Sr2H2ClBr (P4mm)

The starting structure is that of SrHBr (P4/nmm), with half of the Br replaced by Cl in one ordered arrangement.

PBEsol: plane-wave DFT (GPAW), gave the structure
G0W0@PBE: many-body GW (ABINIT), at the PBEsol geometry
SevenNet-l3i5: machine-learned potential, relaxed for itself

Computing times, on virtual CPUs of a shared server
Method | k-points | One run
PBEsol (GPAW) | 7×7×4 | not given
r2SCAN (Quantum ESPRESSO) | 7×7×4 | 2 min on 2 CPUs
HSE06 (Quantum ESPRESSO) | 4×4×2 | 5.8 min on 2 CPUs
G0W0@PBE (ABINIT) | 3×3×2 | not given
SevenNet-l3i5 | n/a | under 1 s on 1 CPU
One run is the wall time to compute the 6-atom cell from scratch, at fixed geometry with those k-points, plus any analysis of its bands, orbitals and charges, which differs between methods.

The G0W0@PBE gap is rough, as its k-mesh is coarse. The formation energy's elemental references include the Br2 molecule.

Property | Method and value
Band gap (eV) | PBEsol gives 3.68, G0W0@PBE gives 5.90
Formation energy (eV/atom) | PBEsol gives −1.576, SevenNet-l3i5 gives −1.504
Volume per atom (Å³) | PBEsol gives 19.86, SevenNet-l3i5 gives 21.32
Bulk modulus (GPa) | PBEsol gives 41, SevenNet-l3i5 gives 31
Harmonic-mean electron mass (m_e) | PBEsol gives 0.521
Harmonic-mean hole mass (m_e) | PBEsol gives 0.79

In PBEsol the gap is direct; the valence edge is mainly Br p, Cl p and H s; the conduction edge is mainly Sr d.

At 0 K, PBEsol finds no imaginary vibration at the zone centre.

The crystal is tetragonal (P4mm). Its primitive cell in JSON:
{"lattice_angstrom": [[2.9063, 0.0, 2.9063], [2.9063, 0.0, -2.9063], [0.0, 7.0536, 0.0]], "species": ["H", "H", "Cl", "Br", "Sr", "Sr"], "fractional": [[0.5, 0.0, 0.0016], [0.0, 0.5, 0.0016], [0.5, 0.5, 0.3413], [0.0, 0.0, 0.6465], [0.5, 0.5, 0.8106], [0.0, 0.0, 0.1985]]}